Relaxed structures: SrV2O6

Biaxial strain was applied to SrV2O6 in the (010) plane. Positive strain is tensile. Indices refer to the conventional cell of the ordered crystal (C2/m). The atoms and the rest of the lattice relaxed, so that the only stress is the imposed one.

SrV2O6 (C2/m), +0.8% biaxial strain in the (010) plane, relaxed in r2SCAN:
{"group": "C2/m", "cell": {"a": 9.37, "b": 3.626, "c": 7.455, "beta": 109.38}, "sites": [["O", "4i", 0.0285, 0, 0.6816], ["O", "4i", 0.1795, 0.5, 0.1516], ["O", "4i", 0.1994, 0.5, 0.565], ["Sr", "2a", 0, 0, 0], ["V", "4i", 0.188, 0, 0.6326]]}

SrV2O6 (C2/m), +0.8% biaxial strain in the (010) plane, relaxed in PBEsol:
{"group": "C2/m", "cell": {"a": 9.339, "b": 3.617, "c": 7.403, "beta": 110.32}, "sites": [["O", "4i", 0.0244, 0, 0.6796], ["O", "4i", 0.1798, 0.5, 0.1518], ["O", "4i", 0.1969, 0.5, 0.5625], ["Sr", "2a", 0, 0, 0], ["V", "4i", 0.1844, 0, 0.6287]]}

SrV2O6 (C2/m), +0.8% biaxial strain in the (010) plane, relaxed in r2SCAN+D3(BJ):
{"group": "C2/m", "cell": {"a": 9.286, "b": 3.614, "c": 7.411, "beta": 109.65}, "sites": [["O", "4i", 0.0224, 0, 0.6785], ["O", "4i", 0.183, 0.5, 0.1517], ["O", "4i", 0.1964, 0.5, 0.5629], ["Sr", "2a", 0, 0, 0], ["V", "4i", 0.1839, 0, 0.6297]]}

SrV2O6 (C2/m), +1.6% biaxial strain in the (010) plane, relaxed in r2SCAN (doubtful: two programs disagree under PBEsol):
{"group": "C2/m", "cell": {"a": 9.445, "b": 3.62, "c": 7.514, "beta": 109.38}, "sites": [["O", "4i", 0.0334, 0, 0.6841], ["O", "4i", 0.1767, 0.5, 0.1517], ["O", "4i", 0.2014, 0.5, 0.566], ["Sr", "2a", 0, 0, 0], ["V", "4i", 0.1909, 0, 0.6348]]}

SrV2O6 (C2/m), +1.6% biaxial strain in the (010) plane, relaxed in PBEsol (doubtful: two programs disagree under PBEsol):
{"group": "C2/m", "cell": {"a": 9.414, "b": 3.608, "c": 7.462, "beta": 110.32}, "sites": [["O", "4i", 0.0287, 0, 0.6819], ["O", "4i", 0.1776, 0.5, 0.1522], ["O", "4i", 0.1982, 0.5, 0.5629], ["Sr", "2a", 0, 0, 0], ["V", "4i", 0.1867, 0, 0.6308]]}

SrV2O6 (C2/m), +1.6% biaxial strain in the (010) plane, relaxed in r2SCAN+D3(BJ):
{"group": "C2/m", "cell": {"a": 9.36, "b": 3.603, "c": 7.469, "beta": 109.65}, "sites": [["O", "4i", 0.0262, 0, 0.6805], ["O", "4i", 0.1811, 0.5, 0.1524], ["O", "4i", 0.1974, 0.5, 0.563], ["Sr", "2a", 0, 0, 0], ["V", "4i", 0.1858, 0, 0.6314]]}

SrV2O6 (C2/m), +2.4% biaxial strain in the (010) plane, relaxed in r2SCAN (doubtful: two programs disagree under PBEsol):
{"group": "C2/m", "cell": {"a": 9.519, "b": 3.619, "c": 7.573, "beta": 109.38}, "sites": [["O", "4i", 0.0389, 0, 0.6868], ["O", "4i", 0.1733, 0.5, 0.1517], ["O", "4i", 0.2041, 0.5, 0.5676], ["Sr", "2a", 0, 0, 0], ["V", "4i", 0.1944, 0, 0.6372]]}

SrV2O6 (C2/m), +2.4% biaxial strain in the (010) plane, relaxed in PBEsol (doubtful: two programs disagree under PBEsol):
{"group": "C2/m", "cell": {"a": 9.488, "b": 3.603, "c": 7.521, "beta": 110.32}, "sites": [["O", "4i", 0.0339, 0, 0.6846], ["O", "4i", 0.1747, 0.5, 0.1523], ["O", "4i", 0.2002, 0.5, 0.564], ["Sr", "2a", 0, 0, 0], ["V", "4i", 0.1898, 0, 0.6332]]}

SrV2O6 (C2/m), +2.4% biaxial strain in the (010) plane, relaxed in r2SCAN+D3(BJ):
{"group": "C2/m", "cell": {"a": 9.433, "b": 3.595, "c": 7.528, "beta": 109.65}, "sites": [["O", "4i", 0.0305, 0, 0.6829], ["O", "4i", 0.1788, 0.5, 0.1528], ["O", "4i", 0.1987, 0.5, 0.5635], ["Sr", "2a", 0, 0, 0], ["V", "4i", 0.1881, 0, 0.6334]]}

SrV2O6 (C2/m), +2.4% biaxial strain in the (010) plane, other dimensions held, relaxed in r2SCAN (doubtful: two programs disagree under PBEsol):
{"group": "C2/m", "cell": {"a": 9.519, "b": 3.634, "c": 7.573, "beta": 109.38}, "sites": [["O", "4i", 0.0403, 0, 0.6871], ["O", "4i", 0.172, 0.5, 0.1515], ["O", "4i", 0.2057, 0.5, 0.5689], ["Sr", "2a", 0, 0, 0], ["V", "4i", 0.1958, 0, 0.6375]]}

SrV2O6 (C2/m), +2.4% biaxial strain in the (010) plane, other dimensions held, relaxed in PBEsol (doubtful: two programs disagree under PBEsol):
{"group": "C2/m", "cell": {"a": 9.488, "b": 3.629, "c": 7.521, "beta": 110.32}, "sites": [["O", "4i", 0.0361, 0, 0.6852], ["O", "4i", 0.1726, 0.5, 0.1519], ["O", "4i", 0.2024, 0.5, 0.566], ["Sr", "2a", 0, 0, 0], ["V", "4i", 0.1919, 0, 0.6338]]}

SrV2O6 (C2/m), +2.4% biaxial strain in the (010) plane, other dimensions held, relaxed in r2SCAN+D3(BJ):
{"group": "C2/m", "cell": {"a": 9.433, "b": 3.627, "c": 7.528, "beta": 109.65}, "sites": [["O", "4i", 0.033, 0, 0.6835], ["O", "4i", 0.1764, 0.5, 0.1526], ["O", "4i", 0.2012, 0.5, 0.5657], ["Sr", "2a", 0, 0, 0], ["V", "4i", 0.1904, 0, 0.6338]]}
